Relaxed structures: Fe2Ir4Pt3

In Fe2Ir4Pt3, a fraction x of the Ir atoms was replaced by Rh. Every composition used one cell of 9 atoms with 4 of these sites, and the atoms and the lattice relaxed.

Fe2Ir4Pt3 (C2/m), spin-polarized, not the ground state, relaxed in HSE06 (doubtful):
{"group": "C2/m", "cell": {"a": 8.484, "b": 3.9, "c": 8.126, "beta": 107.75}, "sites": [["Fe", "4i", 0.1653, 0.5, 0.218], ["Ir", "4i", 0.0075, 0, 0.6672], ["Ir", "4i", 0.1608, 0.5, 0.8908], ["Pt", "2a", 0, 0, 0], ["Pt", "4i", 0.1713, 0.5, 0.5563]]}

Fe2Ir3RhPt3 (Cm), spin-polarized, not the ground state, relaxed in HSE06 (doubtful):
{"group": "Cm", "cell": {"a": 8.472, "b": 3.9, "c": 8.114, "beta": 107.74}, "sites": [["Fe", "2a", 0.1659, 0.5, 0.2192], ["Fe", "2a", 0.3342, 0, 0.7809], ["Ir", "2a", 0.1634, 0.5, 0.8916], ["Ir", "2a", 0.339, 0, 0.108], ["Ir", "2a", 0.4939, 0.5, 0.3323], ["Pt", "2a", 0.0018, 0, 0.001], ["Pt", "2a", 0.1686, 0.5, 0.5562], ["Pt", "2a", 0.3275, 0, 0.443], ["Rh", "2a", 0.0056, 0, 0.6678]]}

Fe2Ir2Rh2Pt3 (Cm), spin-polarized, not the ground state, relaxed in PBEsol:
{"group": "Cm", "cell": {"a": 8.438, "b": 3.828, "c": 8.047, "beta": 107.94}, "sites": [["Fe", "2a", 0.1677, 0.5, 0.2194], ["Fe", "2a", 0.3327, 0, 0.7814], ["Ir", "2a", 0.1644, 0.5, 0.8905], ["Ir", "2a", 0.4951, 0.5, 0.3295], ["Pt", "2a", 0.1695, 0.5, 0.5573], ["Pt", "2a", 0.3291, 0, 0.4419], ["Pt", "2a", 0.4998, 0.5, 0.0001], ["Rh", "2a", 0.0062, 0, 0.671], ["Rh", "2a", 0.3355, 0, 0.1089]]}

Fe2Ir2Rh2Pt3 (Cm), spin-polarized, not the ground state, relaxed in HSE06 (doubtful):
{"group": "Cm", "cell": {"a": 8.469, "b": 3.902, "c": 8.094, "beta": 107.81}, "sites": [["Fe", "2a", 0.1657, 0.5, 0.2178], ["Fe", "2a", 0.3337, 0, 0.7816], ["Ir", "2a", 0.1608, 0.5, 0.8919], ["Ir", "2a", 0.4949, 0.5, 0.3327], ["Pt", "2a", 0.1694, 0.5, 0.5553], ["Pt", "2a", 0.329, 0, 0.4431], ["Pt", "2a", 0.4999, 0.5, 0.0005], ["Rh", "2a", 0.0075, 0, 0.669], ["Rh", "2a", 0.3392, 0, 0.1081]]}

Fe2IrRh3Pt3 (Cm), spin-polarized, not the ground state, relaxed in HSE06 (doubtful):
{"group": "Cm", "cell": {"a": 8.496, "b": 3.89, "c": 8.108, "beta": 108.1}, "sites": [["Fe", "2a", 0.166, 0.5, 0.2194], ["Fe", "2a", 0.3332, 0, 0.7801], ["Ir", "2a", 0.1614, 0.5, 0.8933], ["Pt", "2a", 0.1702, 0.5, 0.5568], ["Pt", "2a", 0.3317, 0, 0.4433], ["Pt", "2a", 0.4984, 0.5, 0.9994], ["Rh", "2a", 0.0075, 0, 0.6692], ["Rh", "2a", 0.3358, 0, 0.1066], ["Rh", "2a", 0.4959, 0.5, 0.3318]]}

Fe2Rh4Pt3 (C2/m), spin-polarized, not the ground state, relaxed in HSE06 (doubtful):
{"group": "C2/m", "cell": {"a": 8.531, "b": 3.881, "c": 8.132, "beta": 108.34}, "sites": [["Fe", "4i", 0.1647, 0.5, 0.2172], ["Pt", "2a", 0, 0, 0], ["Pt", "4i", 0.1693, 0.5, 0.5576], ["Rh", "4i", 0.0057, 0, 0.6683], ["Rh", "4i", 0.165, 0.5, 0.8901]]}
